Crystal record: CuNiAuZn (F-43m)

This crystal was modelled from PdNiAuZn (F-43m; itself made from PdAuCu2 by substitution) by replacing Pd by Cu.

Method
PBEsol: plane-wave DFT (VASP), gave the structure
PET-OMat-S: machine-learned potential, relaxed for itself

Computing times, on virtual CPUs of a shared server
Method | k-points | One run
PBEsol (VASP) | 11×11×11 | 37 s on 1 CPU
r2SCAN (VASP) | 11×11×11 | 3.1 min on 2 CPUs
PET-OMat-S | n/a | under 1 s on 1 CPU
One run is the wall time to compute the 4-atom cell from scratch, at fixed geometry with those k-points, plus any analysis of its bands, orbitals and charges, which differs between methods.

A machine-learned potential finds that this structure, once disturbed, distorts and gains at least 37 meV per atom. The density of states is a broadened average over interpolated bands, and can be 20% or more from the value at the Fermi level itself. The properties listed below are for a state with no moment on Ni. The Fermi velocity is from interpolated bands, which at times puts it 10 to 20% too low.

Structure
Cubic, F-43m (No. 216), with a = 5.935 Å
Ni 4d (1/4, 1/4, 3/4)
Zn 4c (1/4, 1/4, 1/4)
Cu 4b (0, 0, 1/2)
Au 4a (0, 0, 0)

Properties
Method | Formation energy (eV/atom) | Volume per atom (Å³) | Density of states at E_F (states/eV per atom) | Mean Fermi velocity (10⁵ m/s)
PBEsol | −0.073 | 13.06 | 0.44 | 7.5
PET-OMat-S | −0.070 | 13.65 | n/a | n/a

It has no band gap in PBEsol.

Stability
At 0 K, PET-OMat-S finds it unstable against strain.